Relaxed structures: ScAlGe

In ScAlGe, every Sc atom was replaced by Ti, Y or Zr. Each began in the structure of ScAlGe, and the atoms and the lattice relaxed within its symmetry.

ScAlGe (P-62m), relaxed in PBEsol (our DFT code):
{"group": "P-62m", "cell": {"a": 6.859, "c": 3.869}, "sites": [["Al", "3g", 0, 0.2621, 0.5], ["Ge", "1a", 0, 0, 0], ["Ge", "2d", "1/3", "2/3", 0.5], ["Sc", "3f", 0, 0.6109, 0]]}

ScAlGe (P-62m), relaxed in rSCAN (VASP):
{"group": "P-62m", "cell": {"a": 6.874, "c": 3.921}, "sites": [["Al", "3g", 0, 0.261, 0.5], ["Ge", "1a", 0, 0, 0], ["Ge", "2d", "1/3", "2/3", 0.5], ["Sc", "3f", 0, 0.6114, 0]]}

ScAlGe (P-62m), relaxed in OFR2 (VASP):
{"group": "P-62m", "cell": {"a": 6.853, "c": 3.895}, "sites": [["Al", "3g", 0, 0.261, 0.5], ["Ge", "1a", 0, 0, 0], ["Ge", "2d", "1/3", "2/3", 0.5], ["Sc", "3f", 0, 0.611, 0]]}

TiAlGe (P-62m), spin-polarized, relaxed in PBEsol (our DFT code):
{"group": "P-62m", "cell": {"a": 6.705, "c": 3.591}, "sites": [["Al", "3g", 0, 0.2684, 0.5], ["Ge", "1a", 0, 0, 0], ["Ge", "2d", "1/3", "2/3", 0.5], ["Ti", "3f", 0, 0.6085, 0]]}

TiAlGe (P-62m), spin-polarized, relaxed in rSCAN (VASP):
{"group": "P-62m", "cell": {"a": 6.717, "c": 3.631}, "sites": [["Al", "3g", 0, 0.2672, 0.5], ["Ge", "1a", 0, 0, 0], ["Ge", "2d", "1/3", "2/3", 0.5], ["Ti", "3f", 0, 0.6088, 0]]}

YAlGe (P-62m), relaxed in r2SCAN (our DFT code):
{"group": "P-62m", "cell": {"a": 7.108, "c": 4.178}, "sites": [["Al", "3g", 0, 0.2546, 0.5], ["Ge", "1a", 0, 0, 0], ["Ge", "2d", "1/3", "2/3", 0.5], ["Y", "3f", 0, 0.6103, 0]]}

YAlGe (P-62m), relaxed in PBEsol (our DFT code):
{"group": "P-62m", "cell": {"a": 7.077, "c": 4.112}, "sites": [["Al", "3g", 0, 0.2567, 0.5], ["Ge", "1a", 0, 0, 0], ["Ge", "2d", "1/3", "2/3", 0.5], ["Y", "3f", 0, 0.6098, 0]]}

YAlGe (P-62m), relaxed in rSCAN (VASP):
{"group": "P-62m", "cell": {"a": 7.103, "c": 4.175}, "sites": [["Al", "3g", 0, 0.2552, 0.5], ["Ge", "1a", 0, 0, 0], ["Ge", "2d", "1/3", "2/3", 0.5], ["Y", "3f", 0, 0.6105, 0]]}

YAlGe (P-62m), relaxed in OFR2 (VASP):
{"group": "P-62m", "cell": {"a": 7.07, "c": 4.134}, "sites": [["Al", "3g", 0, 0.2559, 0.5], ["Ge", "1a", 0, 0, 0], ["Ge", "2d", "1/3", "2/3", 0.5], ["Y", "3f", 0, 0.6102, 0]]}

ZrAlGe (P-62m), relaxed in PBEsol (our DFT code):
{"group": "P-62m", "cell": {"a": 6.899, "c": 3.785}, "sites": [["Al", "3g", 0, 0.2648, 0.5], ["Ge", "1a", 0, 0, 0], ["Ge", "2d", "1/3", "2/3", 0.5], ["Zr", "3f", 0, 0.6078, 0]]}

ZrAlGe (P-62m), relaxed in rSCAN (VASP):
{"group": "P-62m", "cell": {"a": 6.911, "c": 3.837}, "sites": [["Al", "3g", 0, 0.2643, 0.5], ["Ge", "1a", 0, 0, 0], ["Ge", "2d", "1/3", "2/3", 0.5], ["Zr", "3f", 0, 0.6087, 0]]}

ZrAlGe (P-62m), relaxed in OFR2 (VASP):
{"group": "P-62m", "cell": {"a": 6.896, "c": 3.804}, "sites": [["Al", "3g", 0, 0.265, 0.5], ["Ge", "1a", 0, 0, 0], ["Ge", "2d", "1/3", "2/3", 0.5], ["Zr", "3f", 0, 0.6085, 0]]}

TiAlGe (P-62m), held on the lattice of ScAlGe, spin-polarized, relaxed in r2SCAN (our DFT code):
{"group": "P-62m", "cell": {"a": 6.876, "c": 3.917}, "sites": [["Al", "3g", 0, 0.2647, 0.5], ["Ge", "1a", 0, 0, 0], ["Ge", "2d", "1/3", "2/3", 0.5], ["Ti", "3f", 0, 0.6096, 0]]}

TiAlGe (P-62m), held on the lattice of ScAlGe, spin-polarized, relaxed in PBEsol (our DFT code):
{"group": "P-62m", "cell": {"a": 6.859, "c": 3.869}, "sites": [["Al", "3g", 0, 0.2659, 0.5], ["Ge", "1a", 0, 0, 0], ["Ge", "2d", "1/3", "2/3", 0.5], ["Ti", "3f", 0, 0.6099, 0]]}

TiAlGe (P-62m), held on the lattice of ScAlGe, spin-polarized, relaxed in rSCAN (VASP):
{"group": "P-62m", "cell": {"a": 6.873, "c": 3.921}, "sites": [["Al", "3g", 0, 0.2652, 0.5], ["Ge", "1a", 0, 0, 0], ["Ge", "2d", "1/3", "2/3", 0.5], ["Ti", "3f", 0, 0.6097, 0]]}
